Relaxed structures: HFeO2

In HFeO2, the spins of the Fe atoms were started parallel, alternating in sign from one plane of Fe to the next, or absent. The atoms, the lattice and the sizes of the moments relaxed in each state.

HFeO2 (Pnma), spins ferromagnetic, relaxed in PBE (VASP):
{"group": "Pnma", "cell": {"a": 9.935, "b": 3.007, "c": 4.642}, "sites": [["Fe", "4c", 0.1435, 0.75, 0.5594], ["H", "4c", 0.0899, 0.25, 0.1028], ["O", "4c", 0.0529, 0.25, 0.3044], ["O", "4c", 0.1988, 0.25, 0.8194]]}

HFeO2 (Pnma), spins alternating (010) planes, relaxed in PBE (VASP):
{"group": "Pnma", "cell": {"a": 10.015, "b": 3.016, "c": 4.654}, "sites": [["Fe", "4c", 0.1498, 0.75, 0.9571], ["H", "4c", 0.0821, 0.25, 0.4004], ["O", "4c", 0.0519, 0.25, 0.1978], ["O", "4c", 0.2024, 0.25, 0.7075]]}

HFeO2 (Pnma), no spin, relaxed in PBE (VASP):
{"group": "Pnma", "cell": {"a": 9.528, "b": 2.919, "c": 4.361}, "sites": [["Fe", "4c", 0.1432, 0.75, 0.541], ["H", "4c", 0.0892, 0.25, 0.0821], ["O", "4c", 0.0545, 0.25, 0.2989], ["O", "4c", 0.2031, 0.25, 0.7783]]}
